Relaxed structures: Cr2B

In Cr2B, a fraction x of the B atoms was replaced by C. Every composition used one cell of 12 atoms with 4 of these sites, and the atoms and the lattice relaxed.

Cr2B (I4/mcm), relaxed in r2SCAN (VASP):
{"group": "I4/mcm", "cell": {"a": 5.105, "c": 4.239}, "sites": [["B", "4a", 0, 0, 0.25], ["Cr", "8h", 0.1652, 0.3348, 0]]}

Cr2B (I4/mcm), relaxed in r2SCAN-L (VASP):
{"group": "I4/mcm", "cell": {"a": 5.107, "c": 4.248}, "sites": [["B", "4a", 0, 0, 0.25], ["Cr", "8h", 0.1649, 0.3351, 0]]}

Cr8B3C (P422), relaxed in PBEsol (VASP):
{"group": "P422", "cell": {"a": 5.047, "c": 4.238}, "sites": [["B", "1a", 0, 0, 0], ["B", "1c", 0.5, 0.5, 0], ["B", "1d", 0.5, 0.5, 0.5], ["C", "1b", 0, 0, 0.5], ["Cr", "8p", 0.1638, 0.331, 0.7477]]}

Cr8B3C (P422), relaxed in r2SCAN-L (VASP):
{"group": "P422", "cell": {"a": 5.073, "c": 4.258}, "sites": [["B", "1a", 0, 0, 0], ["B", "1c", 0.5, 0.5, 0], ["B", "1d", 0.5, 0.5, 0.5], ["C", "1b", 0, 0, 0.5], ["Cr", "8p", 0.1638, 0.3315, 0.748]]}

Cr4BC (I422), relaxed in PBEsol (VASP):
{"group": "I422", "cell": {"a": 5.008, "c": 4.247}, "sites": [["B", "2a", 0, 0, 0], ["C", "2b", 0, 0, 0.5], ["Cr", "8j", 0.1678, 0.3322, 0.75]]}

Cr4BC (I422), relaxed in r2SCAN-L (VASP):
{"group": "I422", "cell": {"a": 5.034, "c": 4.279}, "sites": [["B", "2a", 0, 0, 0], ["C", "2b", 0, 0, 0.5], ["Cr", "8j", 0.1677, 0.3323, 0.75]]}

Cr8BC3 (P422), relaxed in PBEsol (VASP):
{"group": "P422", "cell": {"a": 4.921, "c": 4.359}, "sites": [["B", "1d", 0.5, 0.5, 0.5], ["C", "1a", 0, 0, 0], ["C", "1b", 0, 0, 0.5], ["C", "1c", 0.5, 0.5, 0], ["Cr", "8p", 0.167, 0.3261, 0.7525]]}

Cr8BC3 (P422), relaxed in r2SCAN-L (VASP):
{"group": "P422", "cell": {"a": 4.939, "c": 4.418}, "sites": [["B", "1d", 0.5, 0.5, 0.5], ["C", "1a", 0, 0, 0], ["C", "1b", 0, 0, 0.5], ["C", "1c", 0.5, 0.5, 0], ["Cr", "8p", 0.1671, 0.3264, 0.7522]]}

Cr2C (I4/mcm), relaxed in r2SCAN (VASP):
{"group": "I4/mcm", "cell": {"a": 4.851, "c": 4.525}, "sites": [["C", "4a", 0, 0, 0.25], ["Cr", "8h", 0.1737, 0.3263, 0]]}

Cr2C (I4/mcm), relaxed in r2SCAN-L (VASP):
{"group": "I4/mcm", "cell": {"a": 4.856, "c": 4.542}, "sites": [["C", "4a", 0, 0, 0.25], ["Cr", "8h", 0.1736, 0.3264, 0]]}
